Relaxed structures: YPtSn

Films of YPtSn with (10-10) faces were cut to different thicknesses. Each has the bulk's composition, and bare surfaces. The in-plane lattice was held at the bulk's, and all atoms relaxed.

YPtSn (P-62m), relaxed in PBEsol:
{"group": "P-62m", "cell": {"a": 7.429, "c": 3.976}, "sites": [["Pt", "1a", 0, 0, 0], ["Pt", "2d", "1/3", "2/3", 0.5], ["Sn", "3g", 0, 0.2589, 0.5], ["Y", "3f", 0, 0.5942, 0]]}

The (10-10) surface of YPtSn (P-62m), 6.4 Å film, relaxed in r2SCAN:
9
Lattice="7.4833 0 0 0 4.017 0 0 0 18.218" pbc="T T F"
Y 2.141 0 6.636
Sn 4.72 2.008 7.148
Pt 0.034 2.008 7.22
Pt 3.777 0 9.109
Y 6.665 0 9.109
Sn 1.96 2.008 9.109
Pt 0.034 2.008 10.998
Sn 4.72 2.008 11.07
Y 2.141 0 11.582

The (10-10) surface of YPtSn (P-62m), 6.4 Å film, relaxed in PBEsol:
9
Lattice="7.4295 0 0 0 3.9752 0 0 0 18.218" pbc="T T F"
Y 2.109 0 6.65
Pt 0.028 1.988 7.219
Sn 4.681 1.988 7.156
Pt 3.773 0 9.109
Y 6.645 0 9.109
Sn 1.95 1.988 9.109
Pt 0.028 1.988 10.999
Sn 4.681 1.988 11.062
Y 2.109 0 11.568

The (10-10) surface of YPtSn (P-62m), 12.9 Å film, relaxed in r2SCAN:
18
Lattice="7.4833 0 0 0 4.017 0 0 0 24.6482" pbc="T T F"
Y 2.12 0 6.659
Pt 0.023 2.008 7.173
Sn 4.697 2.008 7.166
Pt 3.766 0 9.089
Y 6.728 0 9.065
Sn 1.879 2.008 9.16
Sn 4.72 2.008 10.751
Pt 0.016 2.008 11.218
Y 2.243 0 11.742
Y 5.985 0 12.907
Pt 3.757 2.008 13.43
Sn 0.978 2.008 13.897
Sn 5.621 2.008 15.488
Pt 0.024 0 15.56
Y 2.986 0 15.584
Sn 0.955 2.008 17.482
Pt 3.765 2.008 17.476
Y 5.862 0 17.989

The (10-10) surface of YPtSn (P-62m), 12.9 Å film, relaxed in PBEsol:
18
Lattice="7.4295 0 0 0 3.9752 0 0 0 24.6482" pbc="T T F"
Y 2.082 0 6.687
Pt 0.012 1.988 7.194
Sn 4.656 1.988 7.197
Pt 3.747 0 9.107
Y 6.694 0 9.085
Sn 1.863 1.988 9.177
Sn 4.695 1.988 10.762
Pt 0.022 1.988 11.231
Y 2.231 0 11.745
Y 5.946 0 12.903
Pt 3.736 1.988 13.417
Sn 0.98 1.988 13.886
Pt 0.033 0 15.541
Sn 5.578 1.988 15.471
Y 2.979 0 15.563
Sn 0.941 1.988 17.452
Pt 3.727 1.988 17.454
Y 5.797 0 17.961

The (10-10) surface of YPtSn (P-62m), 19.3 Å film, relaxed in r2SCAN:
27
Lattice="7.4833 0 0 0 4.017 0 0 0 31.0784" pbc="T T F"
Y 2.114 0 6.629
Pt 0.015 2.008 7.146
Sn 4.692 2.008 7.136
Y 6.726 0 9.041
Pt 3.763 0 9.061
Sn 1.877 2.008 9.134
Sn 4.721 2.008 10.725
Pt 0.009 2.008 11.199
Y 2.252 0 11.708
Y 5.967 0 12.905
Pt 3.75 2.008 13.381
Sn 0.971 2.008 13.863
Pt 0.008 0 15.539
Y 3.041 0 15.539
Sn 5.554 2.008 15.539
Sn 0.971 2.008 17.215
Pt 3.75 2.008 17.697
Y 5.967 0 18.173
Y 2.252 0 19.37
Pt 0.009 2.008 19.88
Sn 4.721 2.008 20.354
Sn 1.877 2.008 21.944
Pt 3.763 0 22.018
Y 6.726 0 22.037
Pt 0.015 2.008 23.933
Sn 4.692 2.008 23.942
Y 2.114 0 24.45

The (10-10) surface of YPtSn (P-62m), 19.3 Å film, relaxed in PBEsol:
27
Lattice="7.4295 0 0 0 3.9752 0 0 0 31.0784" pbc="T T F"
Y 2.075 0 6.681
Pt 0.003 1.988 7.192
Sn 4.649 1.988 7.193
Pt 3.742 0 9.104
Y 6.689 0 9.085
Sn 1.859 1.988 9.175
Sn 4.693 1.988 10.759
Pt 0.013 1.988 11.236
Y 2.238 0 11.735
Y 5.926 0 12.92
Pt 3.727 1.988 13.397
Sn 0.97 1.988 13.873
Pt 0.012 0 15.539
Y 3.027 0 15.539
Sn 5.517 1.988 15.539
Sn 0.97 1.988 17.206
Pt 3.727 1.988 17.682
Y 5.926 0 18.158
Y 2.238 0 19.343
Pt 0.013 1.988 19.843
Sn 4.693 1.988 20.319
Sn 1.859 1.988 21.903
Pt 3.742 0 21.974
Y 6.689 0 21.993
Pt 0.003 1.988 23.887
Sn 4.649 1.988 23.885
Y 2.075 0 24.398
